Relaxed structures: SnP

In SnP, one Sn atom in 16 was replaced by Al, Sb or Bi. All runs used one cell of 32 atoms, in which the atoms and the lattice relaxed.

Al substituting for Sn in SnP (Fm-3m), 1 in 16, relaxed in r2SCAN:
{"group": "Im-3m", "cell": {"a": 11.046}, "sites": [["Al", "2a", 0, 0, 0], ["P", "8c", 0.25, 0.25, 0.25], ["P", "12d", 0, 0.25, 0.5], ["P", "12e", 0, 0, 0.2389], ["Sn", "6b", 0, 0, 0.5], ["Sn", "24h", 0, 0.2491, 0.2491]]}

Al substituting for Sn in SnP (Fm-3m), 1 in 16, relaxed in PBEsol:
{"group": "Im-3m", "cell": {"a": 10.974}, "sites": [["Al", "2a", 0, 0, 0], ["P", "8c", 0.25, 0.25, 0.25], ["P", "12d", 0, 0.25, 0.5], ["P", "12e", 0, 0, 0.2389], ["Sn", "6b", 0, 0, 0.5], ["Sn", "24h", 0, 0.2493, 0.2493]]}

Sb substituting for Sn in SnP (Fm-3m), 1 in 16, relaxed in r2SCAN:
{"group": "Im-3m", "cell": {"a": 11.112}, "sites": [["P", "8c", 0.25, 0.25, 0.25], ["P", "12d", 0, 0.25, 0.5], ["P", "12e", 0, 0, 0.2504], ["Sb", "2a", 0, 0, 0], ["Sn", "6b", 0, 0, 0.5], ["Sn", "24h", 0, 0.2503, 0.2503]]}

Sb substituting for Sn in SnP (Fm-3m), 1 in 16, relaxed in PBEsol:
{"group": "Im-3m", "cell": {"a": 11.037}, "sites": [["P", "8c", 0.25, 0.25, 0.25], ["P", "12d", 0, 0.25, 0.5], ["P", "12e", 0, 0, 0.2501], ["Sb", "2a", 0, 0, 0], ["Sn", "6b", 0, 0, 0.5], ["Sn", "24h", 0, 0.2502, 0.2502]]}

Bi substituting for Sn in SnP (Fm-3m), 1 in 16, relaxed in r2SCAN:
{"group": "Im-3m", "cell": {"a": 11.14}, "sites": [["Bi", "2a", 0, 0, 0], ["P", "8c", 0.25, 0.25, 0.25], ["P", "12d", 0, 0.25, 0.5], ["P", "12e", 0, 0, 0.2553], ["Sn", "6b", 0, 0, 0.5], ["Sn", "24h", 0, 0.2507, 0.2507]]}
